PbHfCSn (P3m1)

This crystal was derived from GeSiCSn (P3m1; itself made from SiC by substitution) by replacing Ge by Pb, then replacing Si by Hf.

How was it computed?
The geometry is from rev-vdW-DF2 (VASP, 520 eV cutoff) under symmetry constraints.

Computing times, on virtual CPUs of a shared server
Method | k-points | One run
rev-vdW-DF2 (VASP) | 12×12×1 | 3.7 min on 12 CPUs
r2SCAN+rVV10 (VASP) | 12×12×1 | 48 min on 2 CPUs
One run is the wall time to compute the 12-atom cell from scratch, at fixed geometry with those k-points, plus any analysis of its bands, orbitals and charges, which differs between methods.

A machine-learned potential finds that this structure, once disturbed, distorts and gains at least 37 meV per atom. The density of states is a broadened average over interpolated bands, and can be 20% or more from the value at the Fermi level itself. The formation energy's elemental references include diamond-cubic C.

What does the calculation predict?
Property | rev-vdW-DF2
Formation energy (eV/atom) | 0.093
Volume per atom (Å³) | 22.99
Density of states within 0.4 eV of E_F (states/eV per atom) | 0.41

It has no band gap in rev-vdW-DF2.

What is known of its stability?
In rev-vdW-DF2 it is unstable against its elements.

Where are the atoms?
data_PbHfCSn
_symmetry_space_group_name_H-M 'P3m1'
_symmetry_Int_Tables_number 156
_cell_length_a 3.515
_cell_length_b 3.515
_cell_length_c 25.786
_cell_angle_alpha 90
_cell_angle_beta 90
_cell_angle_gamma 120
loop_
_atom_site_label
_atom_site_fract_x
_atom_site_fract_y
_atom_site_fract_z
C1 0.3333 0.6667 0.734
C2 0.6667 0.3333 0.1641
C3 0.3333 0.6667 0.0535
Hf1 0.3333 0.6667 0.8138
Hf2 0.6667 0.3333 0.7088
Hf3 0.3333 0.6667 0.1391
Pb1 0 0 0.9089
Pb2 0 0 0.3685
Pb3 0.6667 0.3333 0.5892
Sn1 0.6667 0.3333 0.2499
Sn2 0 0 0.4916
Sn3 0 0 0.0249